Relaxed structures: InGaSc2N4

In InGaSc2N4, one Ga atom in 4 was replaced by Si or Sn. All runs used one cell of 32 atoms, in which the atoms and the lattice relaxed.

Si substituting for Ga in InGaSc2N4 (P3m1), 1 in 4, relaxed in PBEsol (Quantum ESPRESSO):
{"group": "P3m1", "cell": {"a": 6.859, "c": 10.744}, "sites": [["Ga", "3d", 0.0076, 0.5038, 0.7449], ["In", "1b", "1/3", "2/3", 0.9959], ["In", "3d", 0.333, 0.1665, 0.9914], ["N", "1a", 0, 0, 0.442], ["N", "1a", 0, 0, 0.9152], ["N", "1b", "1/3", "2/3", 0.1991], ["N", "1b", "1/3", "2/3", 0.6935], ["N", "3d", 0.0007, 0.5004, 0.9252], ["N", "3d", 0.2969, 0.1484, 0.7007], ["N", "3d", 0.3326, 0.1663, 0.1937], ["N", "3d", 0.5009, 0.0019, 0.4441], ["Sc", "1a", 0, 0, 0.2492], ["Sc", "1b", "1/3", "2/3", 0.4976], ["Sc", "3d", 0.3319, 0.1659, 0.5029], ["Sc", "3d", 0.5007, 0.0014, 0.2499], ["Si", "1a", 0, 0, 0.7495]]}

Sn substituting for Ga in InGaSc2N4 (P3m1), 1 in 4, relaxed in PBEsol (Quantum ESPRESSO):
{"group": "P3m1", "cell": {"a": 6.941, "c": 10.753}, "sites": [["Ga", "3d", 0.5001, 0.0001, 0.7457], ["In", "1b", "1/3", "2/3", 0.992], ["In", "3d", 0.3372, 0.1686, 0.9979], ["N", "1a", 0, 0, 0.4457], ["N", "1a", 0, 0, 0.9368], ["N", "1b", "1/3", "2/3", 0.1955], ["N", "1b", "1/3", "2/3", 0.6964], ["N", "3d", 0.0022, 0.5011, 0.4411], ["N", "3d", 0.3334, 0.1667, 0.2015], ["N", "3d", 0.3495, 0.1747, 0.6919], ["N", "3d", 0.5005, 0.001, 0.9282], ["Sc", "1a", 0, 0, 0.2502], ["Sc", "1b", "1/3", "2/3", 0.4988], ["Sc", "3d", 0.0022, 0.5011, 0.2482], ["Sc", "3d", 0.3375, 0.1688, 0.4936], ["Sn", "1a", 0, 0, 0.7405]]}
